Trigonal AlPbP from first principles

AlPbP was modelled from AlSiP (R3m) by replacing Si by Pb.

r2SCAN: meta-GGA DFT (VASP), gave the structure
PBEsol: plane-wave DFT (Quantum ESPRESSO), relaxed for itself
SevenNet-0: machine-learned potential, relaxed for itself

Computing times, on virtual CPUs of a shared Intel Xeon server
Method | k-points | One run
r2SCAN (VASP) | 10×10×10 | not given
PBEsol (Quantum ESPRESSO) | 10×10×10 | 3.2 min on 4 CPUs
revTPSS (VASP) | 10×10×10 | not given
SCAN+rVV10 (VASP) | 10×10×10 | not given
HSE06 (VASP) | 6×6×6 | not given
SevenNet-0 | n/a | under 1 s on 1 CPU
One run is the wall time to compute the 6-atom cell from scratch, at fixed geometry with those k-points, plus any analysis of its bands, orbitals and charges, which differs between methods.

An atom moved by 0.9 Å as the cell relaxed, so its bonds may not be those that it was built with. The cell's proportions changed by 31% as it relaxed. A machine-learned potential finds that this structure, once disturbed, distorts and gains at least 11 meV per atom. The formation energy's elemental references include orthorhombic P. The density of states is a broadened average over interpolated bands, and can be 20% or more from the value at the Fermi level itself.

The crystal is trigonal (R3m). Its primitive cell in POSCAR format:
AlPbP
1.0
3.7966 0 0
-1.8983 -3.288 0
0 2.192 -12.3797
Al Pb P
2 2 2
Direct
0.0154 0.0308 0.0462
0.4349 0.8697 0.3046
0.1988 0.3976 0.5964
0.9379 0.8758 0.8136
0.1227 0.2455 0.3682
0.3696 0.7393 0.1089

Property | r2SCAN | PBEsol | SevenNet-0
Formation energy (eV/atom) | −0.269 | −0.158 | −0.267
Volume per atom (Å³) | 25.76 | 25.29 | 25.97
Bulk modulus (GPa) | n/a | n/a | 53
Density of states at E_F (states/eV per atom) | 0.41 | 0.41 | n/a
Highest phonon at Γ (cm⁻¹) | n/a | 457 | 419

It has no band gap in r2SCAN, and the states at the Fermi level are mainly Pb p and P p.

At 0 K, PBEsol finds a vibration that is very soft or unstable.